Relaxed structures from a DFT study of interstitial Pd in ZrO2 (Pca21)

They can include metastable forms and reference structures, such as a clean host or a free molecule. Learned potentials proposed many of the starting structures, and made any amorphous part.

A periodic cell (O64PdZr32, charge +3, atomic moments summing to 0.9 μB), relaxed in r2SCAN:
97
Lattice="10.5722 0 0 5.2861 -10.1442 0 5.2861 0 -10.1948" pbc="T T T"
Zr 10.662 -8.954 -10.15
Zr 13.432 -1.248 -10.177
Zr 16.42 -8.925 -10.129
Zr 8.048 -1.397 -10.129
Pd 13.806 -8.779 -9.958
O 14.967 -10.061 -9.034
O 20.093 -10.039 -8.851
O 11.993 -5.226 -8.911
O 17.285 -5.231 -8.914
O 9.358 -4.871 -8.914
O 14.64 -4.905 -8.92
O 12.253 -0.097 -8.878
O 6.98 -0.011 -8.924
O 13.851 -7.347 -8.497
O 6.113 -2.765 -8.522
O 8.667 -7.287 -8.443
O 11.336 -2.828 -8.438
O 13.982 -2.259 -8.377
O 8.69 -2.237 -8.369
O 11.266 -7.928 -8.322
O 16.655 -7.913 -8.336
Zr 15.71 -6.252 -7.659
Zr 10.383 -6.255 -7.64
Zr 7.77 -3.911 -7.635
Zr 13.038 -3.882 -7.619
Zr 5.125 -1.274 -7.57
Zr 10.455 -1.23 -7.598
Zr 18.443 -8.912 -7.525
Zr 12.938 -8.858 -7.341
O 14.376 -10.017 -6.393
O 6.471 -5.288 -6.374
O 11.768 -5.28 -6.359
O 9.112 -4.913 -6.355
O 14.429 -4.914 -6.379
O 11.754 -0.179 -6.359
O 9.106 -10.025 -6.288
O 6.43 -0.155 -6.333
O 14.982 -7.371 -5.992
O 9.751 -7.344 -5.889
O 7.135 -2.866 -5.887
O 12.439 -2.891 -5.856
O 7.149 -7.961 -5.766
O 4.509 -2.258 -5.838
O 9.815 -2.234 -5.843
O 12.367 -7.925 -5.659
Zr 15.95 -8.979 -5.136
Zr 8.064 -6.269 -5.072
Zr 13.364 -6.22 -5.075
Zr 5.42 -3.922 -5.095
Zr 10.686 -3.917 -5.087
Zr 8.051 -1.225 -5.092
Zr 13.323 -1.244 -5.071
Zr 10.615 -8.981 -5.008
O 9.282 -9.997 -3.755
O 14.599 -9.971 -3.83
O 6.676 -5.261 -3.824
O 11.946 -5.298 -3.817
O 9.321 -4.923 -3.818
O 14.604 -4.908 -3.834
O 6.661 -0.222 -3.818
O 11.924 -0.228 -3.841
O 5.956 -7.959 -3.323
O 8.639 -7.307 -3.283
O 13.932 -7.278 -3.314
O 5.979 -2.88 -3.297
O 11.266 -2.892 -3.303
O 3.346 -2.232 -3.29
O 8.626 -2.205 -3.309
O 11.236 -8.011 -3.197
Zr 7.662 -9.001 -2.667
Zr 13.067 -8.997 -2.606
Zr 5.108 -6.27 -2.552
Zr 10.404 -6.288 -2.56
Zr 7.749 -3.874 -2.586
Zr 13.022 -3.922 -2.594
Zr 5.112 -1.223 -2.53
Zr 10.393 -1.188 -2.542
O 8.934 -10.018 -1.268
O 11.779 -5.301 -1.268
O 6.506 -5.23 -1.284
O 3.865 -4.869 -1.289
O 9.17 -4.858 -1.298
O 6.52 -0.224 -1.255
O 1.117 -0.112 -1.261
O 14.391 -9.958 -1.239
O 12.627 -7.903 -0.804
O 7.19 -7.799 -0.81
O 12.472 -2.932 -0.811
O 9.871 -2.215 -0.759
O 4.623 -7.236 -0.731
O 7.223 -2.899 -0.748
O 4.546 -2.206 -0.746
O 9.891 -7.286 -0.636
Zr 13.414 -6.196 -0.01
Zr 8.055 -6.024 -0.034
Zr 5.443 -3.871 -0.015
Zr 10.739 -3.906 -0.03
